Crystal record: Eu2Ir4AlSi4 (Cmcm)

The starting structure is that of Ba2MgIr4Ge4 (Cmcm), with Ba replaced by Eu, Mg replaced by Al, and Ge replaced by Si.

Method
VASP relaxed the atoms and the lattice in PBE+U, with PBE PAW potentials (Al, Si, Eu, Ir), a 520 eV cutoff, Gaussian smearing of 0.1 eV, U = 6 eV on Eu f and 5×5×3 k-points along the computed cell's own vectors. The spins are collinear and spin–orbit coupling is left out, so no moment has an orbital part. An atom's moment is the part within a sphere round it, so the atoms' moments needn't add up to the cell's. In a test, a search of spin orders like the one below ended with antiparallel spins for three in four known antiferromagnets, and with parallel ones for seven in eight ferromagnets.

Computing times, on virtual CPUs of a shared Intel Xeon server
Method | k-points | Work | Runs | Total CPU time
PBE+U (VASP) | 5×5×3 | 1 cell of 22 atoms, relaxed | 7 | 42 h
A total includes any relaxation, mostly from another method's geometry, and further runs for band edges, spin states, other properties or references, whose cells and meshes can differ.

The PBE+U formation energy is against the pure elements, each relaxed by the same method, and has no fitted corrections. In a test on known compounds, such values lay typically 0.05 eV per atom from measured enthalpies, and over 0.18 in one case of ten. It doesn't show whether the crystal is stable against other compounds.

Structure
The crystal is orthorhombic (Cmcm). Its 22-atom cell in JSON:
{"lattice_angstrom": [[5.4551, -3.381, 0.0], [5.4551, 3.381, 0.0], [0.0, 0.0, 11.2158]], "species": ["Al", "Al", "Si", "Si", "Si", "Si", "Si", "Si", "Si", "Si", "Eu", "Eu", "Eu", "Eu", "Ir", "Ir", "Ir", "Ir", "Ir", "Ir", "Ir", "Ir"], "fractional": [[0.971, 0.029, 0.25], [0.029, 0.971, 0.75], [0.1034, 0.525, 0.25], [0.525, 0.1034, 0.75], [0.8966, 0.475, 0.75], [0.475, 0.8966, 0.25], [0.657, 0.343, 0.4243], [0.343, 0.657, 0.5757], [0.657, 0.343, 0.0757], [0.343, 0.657, 0.9243], [0.199, 0.199, 0.5], [0.199, 0.199, 0.0], [0.801, 0.801, 0.5], [0.801, 0.801, 0.0], [0.7637, 0.4926, 0.25], [0.4926, 0.7637, 0.75], [0.2363, 0.5074, 0.75], [0.5074, 0.2363, 0.25], [0.3006, 0.6994, 0.3721], [0.6994, 0.3006, 0.6279], [0.3006, 0.6994, 0.1279], [0.6994, 0.3006, 0.8721]]}

Spin moments in μB, in the same order of atoms:
PBE+U: 0.00 0.00 0.00 0.00 0.00 0.00 −0.01 −0.01 0.01 0.01 6.72 −6.72 6.72 −6.72 0.00 0.00 0.00 0.00 −0.03 −0.03 0.03 0.03

Results
Net spin moment of the 22-atom cell: PBE+U gives 0.00 μB
Formation energy: PBE+U gives −0.833 eV/atom
Volume: PBE+U gives 18.81 Å³ per atom

In PBE+U the state given has antiparallel spins that cancel, and no gap or one of under 0.1 eV. Its spins started with sizes of 7 μB on Eu. The crystal was first relaxed from a start with parallel spins, and two other patterns of signs were then tried at that geometry. The lower lay 1 meV per atom of Eu below the first state, so it was relaxed in its turn and is the one given. The first had parallel spins, with a net moment of 28.08 μB for this cell. So small a difference leaves the true order open. The relaxation kept the symmetry of the atoms and their starting spins. Any distortions of under 0.02 Å were then averaged out.